Relaxed structures: Ba2AgLiTe2F2

Shear strain was applied to Ba2AgLiTe2F2 between [001] and [100]. The strain is the decrease of the right angle between them, in hundredths of a radian. Only the atoms relaxed in the strained cells.

Ba2AgLiTe2F2 (P-4m2), relaxed in r2SCAN (VASP):
{"group": "P-4m2", "cell": {"a": 4.537, "c": 9.664}, "sites": [["Ag", "1a", 0, 0, 0], ["Ba", "2g", 0, 0.5, 0.6458], ["F", "1c", 0.5, 0.5, 0.5], ["F", "1d", 0, 0, 0.5], ["Li", "1b", 0.5, 0.5, 0], ["Te", "2g", 0, 0.5, 0.178]]}

Ba2AgLiTe2F2 (P-4m2), +2.25% shear strain between [001] and [100], relaxed in r2SCAN (VASP):
{"group": "Pm", "cell": {"a": 4.538, "b": 4.538, "c": 9.659, "beta": 91.29}, "sites": [["Ag", "1a", 0.9921, 0, 0], ["Ba", "1a", 0.504, 0, 0.6458], ["Ba", "1b", 0.9985, 0.5, 0.3542], ["F", "1a", 0.0005, 0, 0.5], ["F", "1b", 0.5021, 0.5, 0.5], ["Li", "1b", 0.5016, 0.5, 0.9999], ["Te", "1a", 0.4998, 0, 0.178], ["Te", "1b", 0.0015, 0.5, 0.822]]}

Ba2AgLiTe2F2 (P-4m2), +2.25% shear strain between [001] and [100], relaxed in PBEsol (VASP):
{"group": "Pm", "cell": {"a": 4.473, "b": 4.473, "c": 9.521, "beta": 91.29}, "sites": [["Ag", "1a", 0.9919, 0, 0], ["Ba", "1a", 0.5033, 0, 0.6476], ["Ba", "1b", 0.9984, 0.5, 0.3524], ["F", "1a", 0.9999, 0, 0.5], ["F", "1b", 0.5017, 0.5, 0.5], ["Li", "1b", 0.5037, 0.5, 0], ["Te", "1a", 0.4994, 0, 0.1786], ["Te", "1b", 0.0017, 0.5, 0.8215]]}

Ba2AgLiTe2F2 (P-4m2), +2.25% shear strain between [001] and [100], relaxed in HSE06 (VASP):
{"group": "Pm", "cell": {"a": 4.522, "b": 4.521, "c": 9.779, "beta": 91.29}, "sites": [["Ag", "1a", 0.9928, 0, 0], ["Ba", "1a", 0.5039, 0, 0.6462], ["Ba", "1b", 0.9982, 0.5, 0.3538], ["F", "1a", 0.0006, 0, 0.5], ["F", "1b", 0.5014, 0.5, 0.5], ["Li", "1b", 0.5017, 0.5, 0.0001], ["Te", "1a", 0.5003, 0, 0.177], ["Te", "1b", 0.0011, 0.5, 0.823]]}

Ba2AgLiTe2F2 (P-4m2), +4.5% shear strain between [001] and [100], relaxed in r2SCAN (VASP):
{"group": "Pm", "cell": {"a": 4.539, "b": 4.538, "c": 9.661, "beta": 92.58}, "sites": [["Ag", "1a", 0.9836, 0, 0.9999], ["Ba", "1a", 0.5074, 0, 0.6457], ["Ba", "1b", 0.996, 0.5, 0.3542], ["F", "1a", 0.9999, 0, 0.5], ["F", "1b", 0.503, 0.5, 0.4998], ["Li", "1b", 0.5073, 0.5, 0.0002], ["Te", "1a", 0.499, 0, 0.1777], ["Te", "1b", 0.0038, 0.5, 0.8223]]}

Ba2AgLiTe2F2 (P-4m2), +4.5% shear strain between [001] and [100], relaxed in PBEsol (VASP):
{"group": "Pm", "cell": {"a": 4.474, "b": 4.473, "c": 9.523, "beta": 92.58}, "sites": [["Ag", "1a", 0.9843, 0, 0], ["Ba", "1a", 0.5065, 0, 0.6475], ["Ba", "1b", 0.9968, 0.5, 0.3524], ["F", "1a", 0.9995, 0, 0.5001], ["F", "1b", 0.5033, 0.5, 0.4998], ["Li", "1b", 0.5075, 0.5, 0.0002], ["Te", "1a", 0.4988, 0, 0.1784], ["Te", "1b", 0.0032, 0.5, 0.8217]]}

Ba2AgLiTe2F2 (P-4m2), +4.5% shear strain between [001] and [100], relaxed in HSE06 (VASP):
{"group": "Pm", "cell": {"a": 4.522, "b": 4.521, "c": 9.781, "beta": 92.58}, "sites": [["Ag", "1a", 0.9856, 0, 0], ["Ba", "1a", 0.5078, 0, 0.6461], ["Ba", "1b", 0.9964, 0.5, 0.3538], ["F", "1a", 0.0012, 0, 0.5], ["F", "1b", 0.5028, 0.5, 0.4998], ["Li", "1b", 0.5034, 0.5, 0.0002], ["Te", "1a", 0.5005, 0, 0.1768], ["Te", "1b", 0.0023, 0.5, 0.8232]]}

Ba2AgLiTe2F2 (P-4m2), +6.75% shear strain between [001] and [100], relaxed in r2SCAN (VASP):
{"group": "Pm", "cell": {"a": 4.54, "b": 4.538, "c": 9.664, "beta": 93.87}, "sites": [["Ag", "1a", 0.9759, 0, 0.9999], ["Ba", "1a", 0.5115, 0, 0.6454], ["Ba", "1b", 0.9945, 0.5, 0.3543], ["F", "1a", 0.0004, 0, 0.5], ["F", "1b", 0.5053, 0.5, 0.4995], ["Li", "1b", 0.5087, 0.5, 0.0005], ["Te", "1a", 0.4989, 0, 0.1775], ["Te", "1b", 0.0049, 0.5, 0.8227]]}

Ba2AgLiTe2F2 (P-4m2), +6.75% shear strain between [001] and [100], relaxed in PBEsol (VASP):
{"group": "Pm", "cell": {"a": 4.476, "b": 4.473, "c": 9.526, "beta": 93.87}, "sites": [["Ag", "1a", 0.976, 0, 0], ["Ba", "1a", 0.51, 0, 0.6473], ["Ba", "1b", 0.995, 0.5, 0.3524], ["F", "1a", 0.9992, 0, 0.5], ["F", "1b", 0.5054, 0.5, 0.4996], ["Li", "1b", 0.5113, 0.5, 0.0004], ["Te", "1a", 0.4981, 0, 0.1781], ["Te", "1b", 0.0049, 0.5, 0.8222]]}

Ba2AgLiTe2F2 (P-4m2), +6.75% shear strain between [001] and [100], relaxed in HSE06 (VASP):
{"group": "Pm", "cell": {"a": 4.524, "b": 4.521, "c": 9.784, "beta": 93.87}, "sites": [["Ag", "1a", 0.9786, 0, 0.9999], ["Ba", "1a", 0.5117, 0, 0.646], ["Ba", "1b", 0.9942, 0.5, 0.3538], ["F", "1a", 0.0014, 0, 0.5001], ["F", "1b", 0.5042, 0.5, 0.4997], ["Li", "1b", 0.5058, 0.5, 0.0005], ["Te", "1a", 0.5008, 0, 0.1765], ["Te", "1b", 0.0033, 0.5, 0.8236]]}
